Relaxed structures: Fe2PtPdSi2

In Fe2PtPdSi2, one Fe atom in 8 was replaced by Cr or Zn. All runs used one cell of 24 atoms, in which the atoms and the lattice relaxed.

Fe2PtPdSi2 (P4mm), spin-polarized, relaxed in HSE12s (doubtful):
{"group": "P4mm", "cell": {"a": 3.609, "c": 6.506}, "sites": [["Fe", "2c", 0, 0.5, 0.0011], ["Pd", "1a", 0, 0, 0.3392], ["Pt", "1b", 0.5, 0.5, 0.6608], ["Si", "1a", 0, 0, 0.7113], ["Si", "1b", 0.5, 0.5, 0.29]]}

Cr substituting for Fe in Fe2PtPdSi2 (P4mm), 1 in 8, spin-polarized, relaxed in r2SCAN:
{"group": "Imm2", "cell": {"a": 7.115, "b": 7.135, "c": 12.499}, "sites": [["Cr", "2a", 0, 0, 0.5003], ["Fe", "2a", 0, 0, 0], ["Fe", "2b", 0, 0.5, 0.5007], ["Fe", "2b", 0, 0.5, 0.9994], ["Fe", "8e", 0.2402, 0.2407, 0.9997], ["Pd", "4d", 0, 0.25, 0.816], ["Pd", "4d", 0, 0.2545, 0.3198], ["Pt", "4c", 0.2458, 0.5, 0.1782], ["Pt", "4c", 0.2497, 0.5, 0.6818], ["Si", "4c", 0.2448, 0.5, 0.8737], ["Si", "4c", 0.2485, 0, 0.8697], ["Si", "4d", 0, 0.2494, 0.1313], ["Si", "4d", 0, 0.2538, 0.6264]]}

Cr substituting for Fe in Fe2PtPdSi2 (P4mm), 1 in 8, spin-polarized, relaxed in PBEsol:
{"group": "Imm2", "cell": {"a": 7.064, "b": 7.077, "c": 12.318}, "sites": [["Cr", "2a", 0, 0, 0.7495], ["Fe", "2a", 0, 0, 0.25], ["Fe", "2b", 0, 0.5, 0.2512], ["Fe", "2b", 0, 0.5, 0.7489], ["Fe", "8e", 0.2472, 0.2468, 0.25], ["Pd", "4c", 0.2476, 0, 0.4331], ["Pd", "4c", 0.2499, 0, 0.9325], ["Pt", "4d", 0, 0.2488, 0.069], ["Pt", "4d", 0, 0.2507, 0.5697], ["Si", "4c", 0.2436, 0.5, 0.1247], ["Si", "4c", 0.2489, 0.5, 0.6247], ["Si", "4d", 0, 0.2509, 0.375], ["Si", "4d", 0, 0.2567, 0.8749]]}

Zn substituting for Fe in Fe2PtPdSi2 (P4mm), 1 in 8, spin-polarized, relaxed in r2SCAN:
{"group": "Imm2", "cell": {"a": 6.899, "b": 7.275, "c": 12.577}, "sites": [["Fe", "2a", 0, 0, 0], ["Fe", "2b", 0, 0.5, 0.4952], ["Fe", "2b", 0, 0.5, 0.9995], ["Fe", "8e", 0.2448, 0.2482, 0.0007], ["Pd", "4d", 0, 0.2338, 0.3207], ["Pd", "4d", 0, 0.2364, 0.8164], ["Pt", "4c", 0.243, 0, 0.1803], ["Pt", "4c", 0.2444, 0, 0.6798], ["Si", "4c", 0.2286, 0.5, 0.8693], ["Si", "4c", 0.2397, 0.5, 0.371], ["Si", "4d", 0, 0.2577, 0.1316], ["Si", "4d", 0, 0.2639, 0.6287], ["Zn", "2a", 0, 0, 0.5005]]}

Zn substituting for Fe in Fe2PtPdSi2 (P4mm), 1 in 8, spin-polarized, relaxed in PBEsol:
{"group": "Imm2", "cell": {"a": 7.047, "b": 7.062, "c": 12.354}, "sites": [["Fe", "2a", 0, 0, 0.2494], ["Fe", "2b", 0, 0.5, 0.2499], ["Fe", "2b", 0, 0.5, 0.7476], ["Fe", "8e", 0.2477, 0.248, 0.7499], ["Pd", "4c", 0.2391, 0, 0.4322], ["Pd", "4c", 0.244, 0, 0.9337], ["Pt", "4d", 0, 0.2453, 0.0696], ["Pt", "4d", 0, 0.2467, 0.568], ["Si", "4c", 0.2398, 0.5, 0.1223], ["Si", "4c", 0.2457, 0.5, 0.6258], ["Si", "4d", 0, 0.2562, 0.3732], ["Si", "4d", 0, 0.27, 0.8779], ["Zn", "2a", 0, 0, 0.7556]]}

Zn substituting for Fe in Fe2PtPdSi2 (P4mm), 1 in 8, spin-polarized, relaxed in HSE06 (doubtful):
{"group": "Imm2", "cell": {"a": 6.943, "b": 7.276, "c": 12.87}, "sites": [["Fe", "2a", 0, 0, 0.0006], ["Fe", "2a", 0, 0, 0.4988], ["Fe", "2b", 0, 0.5, 0.0008], ["Fe", "8e", 0.2423, 0.2512, 0.9984], ["Pd", "4d", 0, 0.2618, 0.3225], ["Pd", "4d", 0, 0.2647, 0.8147], ["Pt", "4c", 0.2351, 0.5, 0.1823], ["Pt", "4c", 0.2395, 0.5, 0.678], ["Si", "4c", 0.2308, 0, 0.8651], ["Si", "4c", 0.2428, 0, 0.3639], ["Si", "4d", 0, 0.2276, 0.6336], ["Si", "4d", 0, 0.2356, 0.1382], ["Zn", "2b", 0, 0.5, 0.5025]]}

Zn substituting for Fe in Fe2PtPdSi2 (P4mm), 1 in 8, spin-polarized, relaxed in HSE12s (doubtful):
{"group": "Imm2", "cell": {"a": 6.841, "b": 7.444, "c": 13.142}, "sites": [["Fe", "2a", 0, 0, 0.9964], ["Fe", "2b", 0, 0.5, 0.5024], ["Fe", "2b", 0, 0.5, 0.9979], ["Fe", "8e", 0.2496, 0.2493, 0], ["Pd", "4d", 0, 0.2171, 0.831], ["Pd", "4d", 0, 0.2186, 0.3317], ["Pt", "4c", 0.2119, 0, 0.1685], ["Pt", "4c", 0.2154, 0, 0.6681], ["Si", "4c", 0.2036, 0.5, 0.8471], ["Si", "4c", 0.2088, 0.5, 0.3502], ["Si", "4d", 0, 0.293, 0.1504], ["Si", "4d", 0, 0.2969, 0.6535], ["Zn", "2a", 0, 0, 0.4953]]}
